Relaxed structures: TaSi3C4

One point defect at a time was put into TaSi3C4: C vacancy (site 1 of 4); Si vacancy (site 2 of 3); Ta vacancy. The perfect cell has 32 atoms. Its lattice was held, and the atoms relaxed.

A neutral C vacancy (site 1 of 4) in TaSi3C4 (P3m1), 32-atom cell, relaxed in PBEsol (GPAW):
{"group": "P3m1", "cell": {"a": 6.298, "c": 10.555}, "sites": [["C", "1b", "1/3", "2/3", 0.244], ["C", "1c", "2/3", "1/3", 0.0006], ["C", "1c", "2/3", "1/3", 0.4852], ["C", "3d", 0.0127, 0.5064, 0.7658], ["C", "3d", 0.1665, 0.333, 0.0033], ["C", "3d", 0.1672, 0.3345, 0.4862], ["C", "3d", 0.3337, 0.1668, 0.2444], ["Si", "1a", 0, 0, 0.9403], ["Si", "1b", "1/3", "2/3", 0.4299], ["Si", "1c", "2/3", "1/3", 0.1869], ["Si", "3d", 0.0034, 0.5017, 0.945], ["Si", "3d", 0.1659, 0.3318, 0.1877], ["Si", "3d", 0.3328, 0.1664, 0.4307], ["Ta", "1c", "2/3", "1/3", 0.6895], ["Ta", "3d", 0.1487, 0.2975, 0.6904]]}

A neutral Si vacancy (site 2 of 3) in TaSi3C4 (P3m1), 32-atom cell, relaxed in PBEsol (GPAW):
{"group": "P3m1", "cell": {"a": 6.298, "c": 10.555}, "sites": [["C", "1a", 0, 0, 0.2326], ["C", "1b", "1/3", "2/3", 0.0063], ["C", "1b", "1/3", "2/3", 0.4862], ["C", "1c", "2/3", "1/3", 0.7667], ["C", "3d", 0.0006, 0.5003, 0.2442], ["C", "3d", 0.1675, 0.3349, 0.7698], ["C", "3d", 0.3356, 0.1678, 0.0044], ["C", "3d", 0.3639, 0.1819, 0.4909], ["Si", "1b", "1/3", "2/3", 0.1886], ["Si", "1c", "2/3", "1/3", 0.9466], ["Si", "3d", 0.0011, 0.5006, 0.4258], ["Si", "3d", 0.1662, 0.3324, 0.9505], ["Si", "3d", 0.3286, 0.1643, 0.191], ["Ta", "1b", "1/3", "2/3", 0.6886], ["Ta", "3d", 0.3318, 0.1659, 0.6784]]}

A neutral Ta vacancy in TaSi3C4 (P3m1), 32-atom cell, relaxed in PBEsol (GPAW):
{"group": "P3m1", "cell": {"a": 6.298, "c": 10.555}, "sites": [["C", "1a", 0, 0, 0.004], ["C", "1a", 0, 0, 0.4672], ["C", "1b", "1/3", "2/3", 0.7755], ["C", "1c", "2/3", "1/3", 0.2458], ["C", "3d", 0.1677, 0.3354, 0.2441], ["C", "3d", 0.3353, 0.1676, 0.7668], ["C", "3d", 0.5001, 0.0003, 0.4863], ["C", "3d", 0.5009, 0.0019, 0.0065], ["Si", "1a", 0, 0, 0.1884], ["Si", "1b", "1/3", "2/3", 0.9542], ["Si", "1c", "2/3", "1/3", 0.4281], ["Si", "3d", 0, 0.5, 0.1877], ["Si", "3d", 0.1655, 0.331, 0.4279], ["Si", "3d", 0.3324, 0.1662, 0.9447], ["Ta", "3d", 0.5004, 0.0008, 0.6892]]}
